Crystal record: FeCu3Si6N6 (P-31m)

This crystal was built from FeAg3C6N6 (P-31m) by replacing Ag by Cu, then replacing C by Si.

Our DFT code relaxed the cell in r2SCAN, with our DFT code's soft PAW datasets, plane waves to 500 eV, Gaussian smearing of 0.1 eV. A copy was also relaxed with PBEsol (our DFT code) and the machine-learned potential PET-OMat-S.

Computing times, on virtual CPUs of a shared AMD EPYC server
Method | k-points | One run
r2SCAN (our DFT code) | 5×5×4 | 52 s on 1 CPU
PBEsol (our DFT code) | 5×5×4 | 30 s on 1 CPU
SCAN (VASP) | 5×5×4 | not given
r2SCAN-L (VASP) | 5×5×4 | not given
MVS (VASP) | 5×5×4 | not given
PET-OMat-S | n/a | under 1 s on 1 CPU
PBEsol+DMFT (w2dynamics) | 6×6×4 | not given
One run is the wall time to compute the 16-atom cell from scratch, at fixed geometry with those k-points, plus any analysis of its bands, orbitals and charges, which differs between methods. DMFT's k-points and times are for primitive cells, which can have fewer atoms, and one run covers its bands and all the iterations of its loop.

The cell's proportions changed by 35% as it relaxed. A machine-learned potential finds that this structure, once disturbed, distorts and gains at least 312 meV per atom. The properties listed below are for a state with no moment on Fe. The density of states is a broadened average over interpolated bands, and can be 20% or more from the value at the Fermi level itself.

data_FeCu3Si6N6
_symmetry_space_group_name_H-M 'P-31m'
_symmetry_Int_Tables_number 162
_cell_length_a 6.613
_cell_length_b 6.613
_cell_length_c 8.601
_cell_angle_alpha 90
_cell_angle_beta 90
_cell_angle_gamma 120
loop_
_atom_site_label
_atom_site_fract_x
_atom_site_fract_y
_atom_site_fract_z
Si1 0 0.2456 0.3327
N1 0 0.3659 0.1766
Fe1 0 0 0.5
Cu1 0 0.5 0

At 0 K, r2SCAN finds it unstable, with imaginary vibration at the zone centre (down to 69i cm⁻¹). In r2SCAN it is unstable against its elements.

Property | Method and value
Formation energy (eV/atom) | r2SCAN gives 0.707, PBEsol gives 0.675, PET-OMat-S gives 0.616
Volume per atom (Å³) | r2SCAN gives 20.36, PBEsol gives 18.77, PET-OMat-S gives 21.97
Density of states within 0.4 eV of E_F (states/eV per atom) | r2SCAN gives 0.71, PBEsol gives 0.55
Highest phonon at Γ (cm⁻¹) | r2SCAN gives 1302, PBEsol gives 1267, PET-OMat-S gives 1268

It has no band gap in r2SCAN, and the states at the Fermi level are mainly Cu d and N p. Local-orbital BLYP in the program SIESTA has no result, as its relaxation didn't settle in 14 steps. The hybrid HSE06 in our DFT code has no result, as it relaxes the crystal to another structure. Dynamical mean-field theory (PBEsol+DMFT in w2dynamics; U = 7.2 eV and J = 0.82 eV on Fe d; a static U of 6 eV on N p) describes the paramagnet at 600 K. Such results depend on U and J, and some true Mott insulators stay metals. The paramagnet is a Fermi liquid. It has a mass enhancement of 1.0 and no large unscreened d moment.